Relaxed structures: Pb

In pure Pb, a fraction x of the Pb atoms was replaced by Ag. Every composition used one cell of 4 atoms, and the atoms and the lattice relaxed.

Pb (Fm-3m), relaxed in TPSS (VASP):
{"group": "Fm-3m", "cell": {"a": 4.977}, "sites": [["Pb", "4a", 0, 0, 0]]}

AgPb3 (Pm-3m), unstable to distortion according to a learned potential, relaxed in PBEsol (VASP):
{"group": "Pm-3m", "cell": {"a": 4.735}, "sites": [["Ag", "1a", 0, 0, 0], ["Pb", "3c", 0, 0.5, 0.5]]}

AgPb3 (Pm-3m), unstable to distortion according to a learned potential, relaxed in TPSS (VASP):
{"group": "Pm-3m", "cell": {"a": 4.774}, "sites": [["Ag", "1a", 0, 0, 0], ["Pb", "3c", 0, 0.5, 0.5]]}

AgPb (P4/mmm), relaxed in PBEsol (VASP):
{"group": "P4/mmm", "cell": {"a": 3.458, "c": 3.824}, "sites": [["Ag", "1a", 0, 0, 0], ["Pb", "1d", 0.5, 0.5, 0.5]]}

AgPb (P4/mmm), relaxed in TPSS (VASP):
{"group": "P4/mmm", "cell": {"a": 3.49, "c": 3.851}, "sites": [["Ag", "1a", 0, 0, 0], ["Pb", "1d", 0.5, 0.5, 0.5]]}

Ag3Pb (Pm-3m), relaxed in PBE (GPAW):
{"group": "Pm-3m", "cell": {"a": 4.356}, "sites": [["Ag", "3d", 0, 0, 0.5], ["Pb", "1b", 0.5, 0.5, 0.5]]}

Ag3Pb (Pm-3m), relaxed in TPSS (VASP):
{"group": "Pm-3m", "cell": {"a": 4.287}, "sites": [["Ag", "3d", 0, 0, 0.5], ["Pb", "1b", 0.5, 0.5, 0.5]]}

Ag (Fm-3m), relaxed in TPSS (VASP):
{"group": "Fm-3m", "cell": {"a": 4.091}, "sites": [["Ag", "4a", 0, 0, 0]]}
